Relaxed structures: TiP

In TiP, every Ti atom was replaced by Zr or Hf. Each began in the structure of TiP, and the atoms and the lattice relaxed within its symmetry.

HfP (P63/mmc), relaxed in PBEsol (GPAW):
{"group": "P6_3/mmc", "cell": {"a": 3.634, "c": 12.33}, "sites": [["Hf", "4f", "1/3", "2/3", 0.1162], ["P", "2a", 0, 0, 0], ["P", "2d", "1/3", "2/3", 0.75]]}

HfP (P63/mmc), held on the lattice of TiP, relaxed in PBEsol (GPAW):
{"group": "P6_3/mmc", "cell": {"a": 3.458, "c": 11.617}, "sites": [["Hf", "4f", "1/3", "2/3", 0.1164], ["P", "2a", 0, 0, 0], ["P", "2d", "1/3", "2/3", 0.75]]}
